Relaxed structures: InBPAs

In InBPAs, every P atom was replaced by N or Sb. Each began in the structure of InBPAs, and the atoms and the lattice relaxed within its symmetry.

InBNAs (P3m1), relaxed in PBEsol (VASP):
{"group": "P3m1", "cell": {"a": 3.434, "c": 5.797}, "sites": [["As", "1b", "1/3", "2/3", 0.9154], ["B", "1a", 0, 0, 0.0522], ["In", "1b", "1/3", "2/3", 0.4665], ["N", "1a", 0, 0, 0.3159]]}
